Crystal record: Zr4SiGe3 (Pm)

Zr4SiGe3 was derived from ZrSi (Pnma) by replacing 75% of the Si by Ge in an ordered pattern.

The DFT code relaxed the cell in r2SCAN, with the DFT code's soft PAW datasets, plane waves to 500 eV, Gaussian smearing of 0.1 eV. A copy was also relaxed with PBEsol and the machine-learned potential PET-MAD-S 1.6.

Computing times, on virtual CPUs of a shared Intel Xeon server
Method | k-points | One run
r2SCAN | 6×11×8 | 3.1 min on 4 CPUs
PBEsol | 6×11×8 | 7.5 min on 4 CPUs
PET-MAD-S 1.6 | n/a | under 1 s on 1 CPU
One run is the wall time to compute the 8-atom cell from scratch, at fixed geometry with those k-points, plus any analysis of its bands, orbitals and charges, which differs between methods.

The density of states is a broadened average over interpolated bands, and can be 20% or more from the value at the Fermi level itself.

The crystal is monoclinic (Pm). Its primitive cell in extended XYZ format, in Å:
8
Lattice="7.0875 0 0.0108 0 3.88 0 0.0082 0 5.3835" pbc="T T T"
Ge 0.346 0.97 3.515
Ge 6.749 2.91 1.872
Ge 3.232 2.91 0.774
Si 3.87 0.97 4.611
Zr 1.271 0.97 0.703
Zr 5.799 2.91 4.679
Zr 2.334 2.91 3.394
Zr 4.782 0.97 2.028

Property | Method and value
Formation energy (eV/atom) | r2SCAN gives −0.904, PBEsol gives −0.933, PET-MAD-S 1.6 gives −0.904
Volume per atom (Å³) | r2SCAN gives 18.51, PBEsol gives 18.06, PET-MAD-S 1.6 gives 18.58
Bulk modulus (GPa) | PET-MAD-S 1.6 gives 116
Density of states within 0.4 eV of E_F (states/eV per atom) | r2SCAN gives 0.29, PBEsol gives 0.31

It has no band gap in r2SCAN, and the states at the Fermi level are mainly Zr d.

At 0 K, r2SCAN finds no imaginary vibration at the zone centre. Its r2SCAN energy of mixing from ZrSi and ZrGe in the Pnma structure is +4 meV/atom.